Relaxed structures: In2AlAs2Sb

In In2AlAs2Sb, one Sb atom in 4 was replaced by Si, Ge or Te. All runs used one cell of 24 atoms, in which the atoms and the lattice relaxed.

Si substituting for Sb in In2AlAs2Sb (P3m1), 1 in 4, relaxed in PBEsol (VASP):
{"group": "P3m1", "cell": {"a": 8.504, "c": 10.605}, "sites": [["Al", "1c", "2/3", "1/3", 0.5867], ["Al", "3d", 0.1657, 0.3314, 0.5817], ["As", "1b", "1/3", "2/3", 0.6464], ["As", "1c", "2/3", "1/3", 0.3551], ["As", "3d", 0.1636, 0.3271, 0.3506], ["As", "3d", 0.3323, 0.1662, 0.6498], ["In", "1a", 0, 0, 0.2483], ["In", "1b", "1/3", "2/3", 0.8954], ["In", "3d", 0.0018, 0.5009, 0.2699], ["In", "3d", 0.3086, 0.1543, 0.8975], ["Sb", "3d", 0.5034, 0.0069, 0.005], ["Si", "1a", 0, 0, 0.005]]}

Ge substituting for Sb in In2AlAs2Sb (P3m1), 1 in 4, spin-polarized, relaxed in PBEsol (VASP):
{"group": "P3m1", "cell": {"a": 8.513, "c": 10.631}, "sites": [["Al", "1c", "2/3", "1/3", 0.5854], ["Al", "3d", 0.1662, 0.3323, 0.5819], ["As", "1b", "1/3", "2/3", 0.6475], ["As", "1c", "2/3", "1/3", 0.3543], ["As", "3d", 0.1645, 0.3289, 0.3512], ["As", "3d", 0.3326, 0.1663, 0.6487], ["Ge", "1a", 0, 0, 0.0071], ["In", "1a", 0, 0, 0.2532], ["In", "1b", "1/3", "2/3", 0.896], ["In", "3d", 0.0015, 0.5007, 0.2695], ["In", "3d", 0.3121, 0.1561, 0.8959], ["Sb", "3d", 0.5031, 0.0061, 0.005]]}

Te substituting for Sb in In2AlAs2Sb (P3m1), 1 in 4, relaxed in PBEsol (VASP):
{"group": "P3m1", "cell": {"a": 8.651, "c": 10.622}, "sites": [["Al", "1c", "2/3", "1/3", 0.5862], ["Al", "3d", 0.1664, 0.3328, 0.5829], ["As", "1b", "1/3", "2/3", 0.6421], ["As", "1c", "2/3", "1/3", 0.3539], ["As", "3d", 0.1679, 0.3358, 0.3508], ["As", "3d", 0.3316, 0.1658, 0.6449], ["In", "1a", 0, 0, 0.2817], ["In", "1b", "1/3", "2/3", 0.8892], ["In", "3d", 0.346, 0.173, 0.8924], ["In", "3d", 0.5011, 0.0021, 0.271], ["Sb", "3d", 0.0055, 0.5028, 0.0055], ["Te", "1a", 0, 0, 0.0046]]}
